Relaxed structures: CdIn2O4

In CdIn2O4, one Cd atom in 4 was replaced by Na, Tl or Bi. All runs used one cell of 28 atoms, in which the atoms and the lattice relaxed.

Na substituting for Cd in CdIn2O4 (I41/amd), 1 in 4, spin-polarized, relaxed in r2SCAN:
{"group": "P-4m2", "cell": {"a": 6.492, "c": 9.274}, "sites": [["Cd", "1b", 0.5, 0.5, 0], ["Cd", "2g", 0, 0.5, 0.7508], ["In", "4j", 0, 0.2505, 0.1251], ["In", "4k", 0.2481, 0.5, 0.3737], ["Na", "1d", 0, 0, 0.5], ["O", "4j", 0, 0.2248, 0.8893], ["O", "4j", 0, 0.2809, 0.3579], ["O", "4k", 0.2258, 0.5, 0.1369], ["O", "4k", 0.2774, 0.5, 0.6118]]}

Na substituting for Cd in CdIn2O4 (I41/amd), 1 in 4, spin-polarized, relaxed in PBEsol:
{"group": "P-4m2", "cell": {"a": 6.488, "c": 9.264}, "sites": [["Cd", "1b", 0.5, 0.5, 0], ["Cd", "2g", 0, 0.5, 0.7507], ["In", "4j", 0, 0.2507, 0.1251], ["In", "4k", 0.2481, 0.5, 0.3736], ["Na", "1d", 0, 0, 0.5], ["O", "4j", 0, 0.2255, 0.8889], ["O", "4j", 0, 0.2805, 0.3574], ["O", "4k", 0.2267, 0.5, 0.1359], ["O", "4k", 0.2763, 0.5, 0.6121]]}

Na substituting for Cd in CdIn2O4 (I41/amd), 1 in 4, spin-polarized, relaxed in r2SCAN+D3(BJ)-ATM:
{"group": "P-4m2", "cell": {"a": 6.479, "c": 9.248}, "sites": [["Cd", "1b", 0.5, 0.5, 0], ["Cd", "2g", 0, 0.5, 0.7507], ["In", "4j", 0, 0.2504, 0.1253], ["In", "4k", 0.2479, 0.5, 0.3739], ["Na", "1d", 0, 0, 0.5], ["O", "4j", 0, 0.2251, 0.8893], ["O", "4j", 0, 0.2802, 0.358], ["O", "4k", 0.226, 0.5, 0.1368], ["O", "4k", 0.2772, 0.5, 0.6119]]}

Tl substituting for Cd in CdIn2O4 (I41/amd), 1 in 4, spin-polarized, relaxed in r2SCAN:
{"group": "P-4m2", "cell": {"a": 6.54, "c": 9.243}, "sites": [["Cd", "1b", 0.5, 0.5, 0], ["Cd", "2g", 0, 0.5, 0.75], ["In", "4j", 0, 0.2512, 0.1223], ["In", "4k", 0.2531, 0.5, 0.3731], ["O", "4j", 0, 0.2225, 0.8873], ["O", "4j", 0, 0.282, 0.3587], ["O", "4k", 0.2236, 0.5, 0.137], ["O", "4k", 0.276, 0.5, 0.611], ["Tl", "1d", 0, 0, 0.5]]}

Tl substituting for Cd in CdIn2O4 (I41/amd), 1 in 4, spin-polarized, relaxed in PBEsol:
{"group": "P-4m2", "cell": {"a": 6.533, "c": 9.233}, "sites": [["Cd", "1b", 0.5, 0.5, 0], ["Cd", "2g", 0, 0.5, 0.75], ["In", "4j", 0, 0.2513, 0.1222], ["In", "4k", 0.2533, 0.5, 0.3731], ["O", "4j", 0, 0.2232, 0.8868], ["O", "4j", 0, 0.2807, 0.3594], ["O", "4k", 0.2243, 0.5, 0.1368], ["O", "4k", 0.2751, 0.5, 0.6113], ["Tl", "1d", 0, 0, 0.5]]}

Tl substituting for Cd in CdIn2O4 (I41/amd), 1 in 4, spin-polarized, relaxed in r2SCAN+D3(BJ)-ATM:
{"group": "P-4m2", "cell": {"a": 6.527, "c": 9.223}, "sites": [["Cd", "1b", 0.5, 0.5, 0], ["Cd", "2g", 0, 0.5, 0.75], ["In", "4j", 0, 0.2513, 0.1223], ["In", "4k", 0.2531, 0.5, 0.3731], ["O", "4j", 0, 0.2227, 0.8872], ["O", "4j", 0, 0.2818, 0.3587], ["O", "4k", 0.2238, 0.5, 0.1368], ["O", "4k", 0.2758, 0.5, 0.6111], ["Tl", "1d", 0, 0, 0.5]]}

Bi substituting for Cd in CdIn2O4 (I41/amd), 1 in 4, relaxed in r2SCAN:
{"group": "P-4m2", "cell": {"a": 6.567, "c": 9.275}, "sites": [["Bi", "1d", 0, 0, 0.5], ["Cd", "1b", 0.5, 0.5, 0], ["Cd", "2g", 0, 0.5, 0.7534], ["In", "4j", 0, 0.2523, 0.1205], ["In", "4k", 0.2556, 0.5, 0.3722], ["O", "4j", 0, 0.22, 0.8855], ["O", "4j", 0, 0.2808, 0.3609], ["O", "4k", 0.2225, 0.5, 0.139], ["O", "4k", 0.274, 0.5, 0.6092]]}

Bi substituting for Cd in CdIn2O4 (I41/amd), 1 in 4, relaxed in PBEsol:
{"group": "P-4m2", "cell": {"a": 6.559, "c": 9.267}, "sites": [["Bi", "1d", 0, 0, 0.5], ["Cd", "1b", 0.5, 0.5, 0], ["Cd", "2g", 0, 0.5, 0.7533], ["In", "4j", 0, 0.2523, 0.1204], ["In", "4k", 0.2558, 0.5, 0.3721], ["O", "4j", 0, 0.2208, 0.8851], ["O", "4j", 0, 0.2804, 0.3608], ["O", "4k", 0.2235, 0.5, 0.1385], ["O", "4k", 0.2731, 0.5, 0.6095]]}

Bi substituting for Cd in CdIn2O4 (I41/amd), 1 in 4, relaxed in r2SCAN+D3(BJ)-ATM:
{"group": "P-4m2", "cell": {"a": 6.553, "c": 9.254}, "sites": [["Bi", "1d", 0, 0, 0.5], ["Cd", "1b", 0.5, 0.5, 0], ["Cd", "2g", 0, 0.5, 0.7534], ["In", "4j", 0, 0.2523, 0.1205], ["In", "4k", 0.2557, 0.5, 0.3721], ["O", "4j", 0, 0.2201, 0.8853], ["O", "4j", 0, 0.2808, 0.3608], ["O", "4k", 0.2228, 0.5, 0.1388], ["O", "4k", 0.2737, 0.5, 0.6093]]}
